Relaxed structures: TiNiAl4

The Ti and Ni atoms of TiNiAl4 were arranged in different patterns on the sites that they share. All patterns used one cell of 24 atoms with 8 of these sites, and the atoms and the lattice relaxed.

TiNiAl4 (P2/c), relaxed in r2SCAN:
{"group": "P2/c", "cell": {"a": 5.346, "b": 4.946, "c": 6.62, "beta": 95.91}, "sites": [["Al", "4g", 0.1802, 0.3604, 0.4184], ["Al", "4g", 0.3405, 0.1701, 0.0809], ["Ni", "2f", 0.5, 0.3323, 0.75], ["Ti", "2e", 0, 0.131, 0.75]]}

TiNiAl4 (P2/c), relaxed in PBEsol:
{"group": "P2/c", "cell": {"a": 5.366, "b": 4.94, "c": 6.581, "beta": 95.85}, "sites": [["Al", "4g", 0.1819, 0.3613, 0.419], ["Al", "4g", 0.3387, 0.1667, 0.0806], ["Ni", "2f", 0.5, 0.3287, 0.75], ["Ti", "2e", 0, 0.1317, 0.75]]}

TiNiAl4 (I212121), relaxed in PBEsol:
{"group": "I2_12_12_1", "cell": {"a": 8.062, "b": 8.948, "c": 9.73}, "sites": [["Al", "4a", 0.0678, 0.5, 0.75], ["Al", "4a", 0.1001, 0.5, 0.25], ["Al", "8d", 0.071, 0.0158, 0.5019], ["Al", "8d", 0.1637, 0.249, 0.8766], ["Al", "8d", 0.1803, 0.2639, 0.38], ["Ni", "4b", 0.25, 0.4848, 0], ["Ni", "4c", 0, 0.25, 0.6368], ["Ti", "4a", 0.2277, 0, 0.25], ["Ti", "4c", 0, 0.25, 0.1307]]}

TiNiAl4 (P-1), relaxed in PBEsol:
{"group": "P-1", "cell": {"a": 7.425, "b": 7.663, "c": 7.675, "alpha": 100.95, "beta": 107.9, "gamma": 112.26}, "sites": [["Al", "2i", 0.1171, 0.2214, 0.3431], ["Al", "2i", 0.1189, 0.5684, 0.1884], ["Al", "2i", 0.2179, 0.5955, 0.5543], ["Al", "2i", 0.2524, 0.1594, 0.7547], ["Al", "2i", 0.287, 0.875, 0.8821], ["Al", "2i", 0.2957, 0.9586, 0.4473], ["Al", "2i", 0.3298, 0.5456, 0.9495], ["Al", "2i", 0.3759, 0.1711, 0.1994], ["Ni", "2i", 0.0514, 0.3095, 0.6323], ["Ni", "2i", 0.4336, 0.8737, 0.2047], ["Ti", "2i", 0.007, 0.1709, 0.9504], ["Ti", "2i", 0.4941, 0.5652, 0.349]]}
